Relaxed structures: HfZr4MoN6

In HfZr4MoN6, one N atom in 24 (site 4 of 6) was replaced by C or O. All runs used one cell of 48 atoms, in which the atoms and the lattice relaxed.

HfZr4MoN6 (P3m1), relaxed in r2SCAN:
{"group": "P3m1", "cell": {"a": 3.124, "c": 16.486}, "sites": [["Hf", "1a", 0, 0, 0.4154], ["Mo", "1a", 0, 0, 0.0837], ["N", "1b", "1/3", "2/3", 0.0066], ["N", "1b", "1/3", "2/3", 0.1615], ["N", "1b", "1/3", "2/3", 0.3343], ["N", "1b", "1/3", "2/3", 0.4972], ["N", "1b", "1/3", "2/3", "2/3"], ["N", "1b", "1/3", "2/3", 0.834], ["Zr", "1a", 0, 0, 0.7508], ["Zr", "1c", "2/3", "1/3", 0.2511], ["Zr", "1c", "2/3", "1/3", 0.5826], ["Zr", "1c", "2/3", "1/3", 0.9164]]}

HfZr4MoN6 (P3m1), relaxed in PBEsol:
{"group": "P3m1", "cell": {"a": 3.104, "c": 16.329}, "sites": [["Hf", "1a", 0, 0, 0.5849], ["Mo", "1a", 0, 0, 0.9163], ["N", "1b", "1/3", "2/3", 0.1653], ["N", "1b", "1/3", "2/3", 0.3334], ["N", "1b", "1/3", "2/3", 0.5025], ["N", "1b", "1/3", "2/3", 0.6667], ["N", "1b", "1/3", "2/3", 0.8386], ["N", "1b", "1/3", "2/3", 0.9935], ["Zr", "1a", 0, 0, 0.249], ["Zr", "1c", "2/3", "1/3", 0.0829], ["Zr", "1c", "2/3", "1/3", 0.4173], ["Zr", "1c", "2/3", "1/3", 0.7498]]}

C substituting for N (site 4 of 6) in HfZr4MoN6 (P3m1), 1 in 24, relaxed in r2SCAN:
{"group": "P3m1", "cell": {"a": 6.257, "c": 16.487}, "sites": [["C", "1a", 0, 0, 0.5024], ["Hf", "1b", "1/3", "2/3", 0.5848], ["Hf", "3d", 0.3335, 0.1668, 0.5839], ["Mo", "1b", "1/3", "2/3", 0.9165], ["Mo", "3d", 0.3334, 0.1667, 0.9162], ["N", "1a", 0, 0, 0.1655], ["N", "1a", 0, 0, 0.3319], ["N", "1a", 0, 0, 0.6675], ["N", "1a", 0, 0, 0.839], ["N", "1a", 0, 0, 0.9936], ["N", "3d", 0.0003, 0.5001, 0.8388], ["N", "3d", 0.0021, 0.5011, 0.6661], ["N", "3d", 0.5, 0.0001, 0.1658], ["N", "3d", 0.5001, 0.0002, 0.5026], ["N", "3d", 0.5001, 0.0002, 0.9938], ["N", "3d", 0.5008, 0.0017, 0.3329], ["Zr", "1b", "1/3", "2/3", 0.2494], ["Zr", "1c", "2/3", "1/3", 0.0836], ["Zr", "1c", "2/3", "1/3", 0.4171], ["Zr", "1c", "2/3", "1/3", 0.7489], ["Zr", "3d", 0.1665, 0.3329, 0.7491], ["Zr", "3d", 0.1666, 0.3332, 0.4181], ["Zr", "3d", 0.1667, 0.3334, 0.0835], ["Zr", "3d", 0.3329, 0.1665, 0.2492]]}

C substituting for N (site 4 of 6) in HfZr4MoN6 (P3m1), 1 in 24, relaxed in PBEsol:
{"group": "P3m1", "cell": {"a": 6.218, "c": 16.331}, "sites": [["C", "1a", 0, 0, 0.5022], ["Hf", "1b", "1/3", "2/3", 0.5849], ["Hf", "3d", 0.3337, 0.1669, 0.5843], ["Mo", "1b", "1/3", "2/3", 0.9164], ["Mo", "3d", 0.3333, 0.1666, 0.9162], ["N", "1a", 0, 0, 0.1648], ["N", "1a", 0, 0, 0.3321], ["N", "1a", 0, 0, 0.6682], ["N", "1a", 0, 0, 0.8389], ["N", "1a", 0, 0, 0.9936], ["N", "3d", 0.0002, 0.5001, 0.8388], ["N", "3d", 0.0019, 0.501, 0.6671], ["N", "3d", 0.5, 0.0001, 0.1651], ["N", "3d", 0.5001, 0.0002, 0.9938], ["N", "3d", 0.5001, 0.0002, 0.5024], ["N", "3d", 0.5008, 0.0016, 0.3329], ["Zr", "1b", "1/3", "2/3", 0.249], ["Zr", "1c", "2/3", "1/3", 0.0829], ["Zr", "1c", "2/3", "1/3", 0.4171], ["Zr", "1c", "2/3", "1/3", 0.7498], ["Zr", "3d", 0.1665, 0.3331, 0.7499], ["Zr", "3d", 0.1667, 0.3334, 0.0827], ["Zr", "3d", 0.1668, 0.3335, 0.4179], ["Zr", "3d", 0.333, 0.1665, 0.2489]]}

O substituting for N (site 4 of 6) in HfZr4MoN6 (P3m1), 1 in 24, relaxed in r2SCAN:
{"group": "P3m1", "cell": {"a": 6.244, "c": 16.512}, "sites": [["Hf", "1b", "1/3", "2/3", 0.5838], ["Hf", "3d", 0.3381, 0.1691, 0.5869], ["Mo", "1b", "1/3", "2/3", 0.916], ["Mo", "3d", 0.3327, 0.1664, 0.9166], ["N", "1a", 0, 0, 0.1661], ["N", "1a", 0, 0, 0.3344], ["N", "1a", 0, 0, 0.6637], ["N", "1a", 0, 0, 0.8382], ["N", "1a", 0, 0, 0.9934], ["N", "3d", 0.0003, 0.5001, 0.9931], ["N", "3d", 0.0009, 0.5004, 0.3333], ["N", "3d", 0.5, 0.0001, 0.8382], ["N", "3d", 0.5001, 0.0001, 0.5031], ["N", "3d", 0.5002, 0.0004, 0.1659], ["N", "3d", 0.5002, 0.0005, 0.6662], ["O", "1a", 0, 0, 0.5028], ["Zr", "1b", "1/3", "2/3", 0.2478], ["Zr", "1c", "2/3", "1/3", 0.0835], ["Zr", "1c", "2/3", "1/3", 0.4178], ["Zr", "1c", "2/3", "1/3", 0.7503], ["Zr", "3d", 0.1665, 0.333, 0.0835], ["Zr", "3d", 0.1666, 0.3333, 0.7492], ["Zr", "3d", 0.1686, 0.3372, 0.4157], ["Zr", "3d", 0.3333, 0.1667, 0.2491]]}

O substituting for N (site 4 of 6) in HfZr4MoN6 (P3m1), 1 in 24, relaxed in PBEsol:
{"group": "P3m1", "cell": {"a": 6.205, "c": 16.353}, "sites": [["Hf", "1b", "1/3", "2/3", 0.5842], ["Hf", "3d", 0.3377, 0.1689, 0.5869], ["Mo", "1b", "1/3", "2/3", 0.916], ["Mo", "3d", 0.3329, 0.1664, 0.9166], ["N", "1a", 0, 0, 0.1654], ["N", "1a", 0, 0, 0.3345], ["N", "1a", 0, 0, 0.6648], ["N", "1a", 0, 0, 0.8385], ["N", "1a", 0, 0, 0.9934], ["N", "3d", 0, 0.5, 0.8385], ["N", "3d", 0.0002, 0.5001, 0.9932], ["N", "3d", 0.0009, 0.5005, 0.3333], ["N", "3d", 0.5001, 0.0002, 0.5027], ["N", "3d", 0.5002, 0.0004, 0.1651], ["N", "3d", 0.5003, 0.0005, 0.6671], ["O", "1a", 0, 0, 0.5024], ["Zr", "1b", "1/3", "2/3", 0.2477], ["Zr", "1c", "2/3", "1/3", 0.0829], ["Zr", "1c", "2/3", "1/3", 0.4177], ["Zr", "1c", "2/3", "1/3", 0.7509], ["Zr", "3d", 0.1666, 0.3332, 0.0828], ["Zr", "3d", 0.1666, 0.3332, 0.7499], ["Zr", "3d", 0.1685, 0.337, 0.4157], ["Zr", "3d", 0.3333, 0.1666, 0.2488]]}
